Relaxed structures: AuCu

Films of AuCu with (110) faces were cut to different thicknesses. Each has the bulk's composition, and bare surfaces. The in-plane lattice was held at the bulk's, and all atoms relaxed.

AuCu (P4/mmm), relaxed in PBEsol (GPAW):
{"group": "P4/mmm", "cell": {"a": 2.845, "c": 3.565}, "sites": [["Au", "1a", 0, 0, 0], ["Cu", "1d", 0.5, 0.5, 0.5]]}

The (110) surface of AuCu (P4/mmm), 4.0 Å film, relaxed in PBEsol (GPAW):
4
Lattice="3.5644 0 0 0 4.0236 0 0 0 14.9972" pbc="T T F"
Au 0 2.012 6.442
Cu 1.782 0 6.644
Cu 1.782 2.012 8.354
Au 0 0 8.555

The (110) surface of AuCu (P4/mmm), 8.0 Å film, relaxed in PBEsol (GPAW):
8
Lattice="3.5644 0 0 0 4.0236 0 0 0 18.9916" pbc="T T F"
Au 0 2.012 6.464
Cu 1.782 0 6.564
Au 0 0 8.503
Cu 1.782 2.012 8.454
Cu 1.782 0 10.537
Au 0 2.012 10.489
Cu 1.782 2.012 12.428
Au 0 0 12.528

The (110) surface of AuCu (P4/mmm), 12.0 Å film, relaxed in PBEsol (GPAW):
12
Lattice="3.5644 0 0 0 4.0236 0 0 0 22.986" pbc="T T F"
Cu 1.782 0 6.54
Au 0 2.012 6.456
Cu 1.782 2.012 8.443
Au 0 0 8.485
Cu 1.782 0 10.481
Au 0 2.012 10.488
Au 0 0 12.498
Cu 1.782 2.012 12.505
Cu 1.782 0 14.543
Au 0 2.012 14.501
Cu 1.782 2.012 16.446
Au 0 0 16.53

The (110) surface of AuCu (P4/mmm), 16.0 Å film, relaxed in PBEsol (GPAW):
16
Lattice="3.5644 0 0 0 4.0236 0 0 0 26.9804" pbc="T T F"
Au 0 2.012 6.441
Cu 1.782 0 6.525
Cu 1.782 2.012 8.424
Au 0 0 8.469
Cu 1.782 0 10.458
Au 0 2.012 10.473
Au 0 0 12.483
Cu 1.782 2.012 12.487
Cu 1.782 0 14.493
Au 0 2.012 14.497
Au 0 0 16.507
Cu 1.782 2.012 16.522
Au 0 2.012 18.512
Cu 1.782 0 18.557
Au 0 0 20.539
Cu 1.782 2.012 20.456
